Relaxed structures: LiNbO2

In LiNbO2, one Li atom in 8 was replaced by Na, Mg or Ca. All runs used one cell of 32 atoms, in which the atoms and the lattice relaxed.

LiNbO2 (P63/mmc), relaxed in rMS-RPBEl (VASP):
{"group": "P6_3/mmc", "cell": {"a": 2.914, "c": 10.555}, "sites": [["Li", "2a", 0, 0, 0], ["Nb", "2c", "1/3", "2/3", 0.25], ["O", "4f", "1/3", "2/3", 0.6242]]}

Na substituting for Li in LiNbO2 (P63/mmc), 1 in 8, relaxed in r2SCAN (VASP):
{"group": "P-3m1", "cell": {"a": 5.824, "c": 10.57}, "sites": [["Li", "1b", 0, 0, 0.5], ["Li", "3e", 0, 0.5, 0], ["Li", "3f", 0, 0.5, 0.5], ["Na", "1a", 0, 0, 0], ["Nb", "2d", "1/3", "2/3", 0.7449], ["Nb", "6i", 0.1671, 0.3341, 0.2534], ["O", "2d", "1/3", "2/3", 0.1264], ["O", "2d", "1/3", "2/3", 0.3785], ["O", "6i", 0.1663, 0.3326, 0.621], ["O", "6i", 0.1707, 0.3414, 0.8702]]}

Na substituting for Li in LiNbO2 (P63/mmc), 1 in 8, relaxed in PBEsol (Quantum ESPRESSO):
{"group": "P-3m1", "cell": {"a": 5.803, "c": 10.561}, "sites": [["Li", "1b", 0, 0, 0.5], ["Li", "3e", 0, 0.5, 0], ["Li", "3f", 0, 0.5, 0.5], ["Na", "1a", 0, 0, 0], ["Nb", "2d", "1/3", "2/3", 0.7443], ["Nb", "6i", 0.167, 0.3341, 0.2538], ["O", "2d", "1/3", "2/3", 0.1274], ["O", "2d", "1/3", "2/3", 0.3783], ["O", "6i", 0.1662, 0.3323, 0.6212], ["O", "6i", 0.1708, 0.3417, 0.8691]]}

Na substituting for Li in LiNbO2 (P63/mmc), 1 in 8, relaxed in rMS-RPBEl (VASP):
{"group": "P-3m1", "cell": {"a": 5.845, "c": 10.729}, "sites": [["Li", "1b", 0, 0, 0.5], ["Li", "3e", 0, 0.5, 0], ["Li", "3f", 0, 0.5, 0.5], ["Na", "1a", 0, 0, 0], ["Nb", "2d", "1/3", "2/3", 0.7447], ["Nb", "6i", 0.167, 0.3341, 0.2537], ["O", "2d", "1/3", "2/3", 0.128], ["O", "2d", "1/3", "2/3", 0.3773], ["O", "6i", 0.1663, 0.3326, 0.6222], ["O", "6i", 0.1707, 0.3414, 0.8686]]}

Mg substituting for Li in LiNbO2 (P63/mmc), 1 in 8, relaxed in r2SCAN (VASP):
{"group": "P-3m1", "cell": {"a": 5.801, "c": 10.492}, "sites": [["Li", "1b", 0, 0, 0.5], ["Li", "3e", 0, 0.5, 0], ["Li", "3f", 0, 0.5, 0.5], ["Mg", "1a", 0, 0, 0], ["Nb", "2d", "1/3", "2/3", 0.7509], ["Nb", "6i", 0.1673, 0.3346, 0.2517], ["O", "2d", "1/3", "2/3", 0.123], ["O", "2d", "1/3", "2/3", 0.3794], ["O", "6i", 0.1643, 0.3285, 0.8812], ["O", "6i", 0.1673, 0.3346, 0.6221]]}

Mg substituting for Li in LiNbO2 (P63/mmc), 1 in 8, relaxed in PBEsol (Quantum ESPRESSO):
{"group": "P-3m1", "cell": {"a": 5.779, "c": 10.475}, "sites": [["Li", "1b", 0, 0, 0.5], ["Li", "3e", 0, 0.5, 0], ["Li", "3f", 0, 0.5, 0.5], ["Mg", "1a", 0, 0, 0], ["Nb", "2d", "1/3", "2/3", 0.7508], ["Nb", "6i", 0.1673, 0.3346, 0.2517], ["O", "2d", "1/3", "2/3", 0.1235], ["O", "2d", "1/3", "2/3", 0.379], ["O", "6i", 0.1647, 0.3295, 0.8804], ["O", "6i", 0.1674, 0.3347, 0.6226]]}

Mg substituting for Li in LiNbO2 (P63/mmc), 1 in 8, relaxed in rMS-RPBEl (VASP):
{"group": "P-3m1", "cell": {"a": 5.825, "c": 10.634}, "sites": [["Li", "1b", 0, 0, 0.5], ["Li", "3e", 0, 0.5, 0], ["Li", "3f", 0, 0.5, 0.5], ["Mg", "1a", 0, 0, 0], ["Nb", "2d", "1/3", "2/3", 0.7512], ["Nb", "6i", 0.1673, 0.3346, 0.2512], ["O", "2d", "1/3", "2/3", 0.124], ["O", "2d", "1/3", "2/3", 0.3777], ["O", "6i", 0.1645, 0.3291, 0.8804], ["O", "6i", 0.1673, 0.3346, 0.6238]]}

Ca substituting for Li in LiNbO2 (P63/mmc), 1 in 8, relaxed in r2SCAN (VASP):
{"group": "P-3m1", "cell": {"a": 5.838, "c": 10.703}, "sites": [["Ca", "1a", 0, 0, 0], ["Li", "1b", 0, 0, 0.5], ["Li", "3e", 0, 0.5, 0], ["Li", "3f", 0, 0.5, 0.5], ["Nb", "2d", "1/3", "2/3", 0.743], ["Nb", "6i", 0.1678, 0.3356, 0.2562], ["O", "2d", "1/3", "2/3", 0.1272], ["O", "2d", "1/3", "2/3", 0.381], ["O", "6i", 0.1665, 0.333, 0.6195], ["O", "6i", 0.1724, 0.3448, 0.8705]]}

Ca substituting for Li in LiNbO2 (P63/mmc), 1 in 8, relaxed in PBEsol (Quantum ESPRESSO):
{"group": "P-3m1", "cell": {"a": 5.813, "c": 10.658}, "sites": [["Ca", "1a", 0, 0, 0], ["Li", "1b", 0, 0, 0.5], ["Li", "3e", 0, 0.5, 0], ["Li", "3f", 0, 0.5, 0.5], ["Nb", "2d", "1/3", "2/3", 0.7433], ["Nb", "6i", 0.1677, 0.3353, 0.2556], ["O", "2d", "1/3", "2/3", 0.1274], ["O", "2d", "1/3", "2/3", 0.3803], ["O", "6i", 0.1663, 0.3327, 0.6201], ["O", "6i", 0.1722, 0.3444, 0.8705]]}

Ca substituting for Li in LiNbO2 (P63/mmc), 1 in 8, relaxed in rMS-RPBEl (VASP):
{"group": "P-3m1", "cell": {"a": 5.859, "c": 10.846}, "sites": [["Ca", "1a", 0, 0, 0], ["Li", "1b", 0, 0, 0.5], ["Li", "3e", 0, 0.5, 0], ["Li", "3f", 0, 0.5, 0.5], ["Nb", "2d", "1/3", "2/3", 0.7434], ["Nb", "6i", 0.1678, 0.3355, 0.2557], ["O", "2d", "1/3", "2/3", 0.1281], ["O", "2d", "1/3", "2/3", 0.3794], ["O", "6i", 0.1665, 0.333, 0.621], ["O", "6i", 0.1724, 0.3447, 0.8698]]}
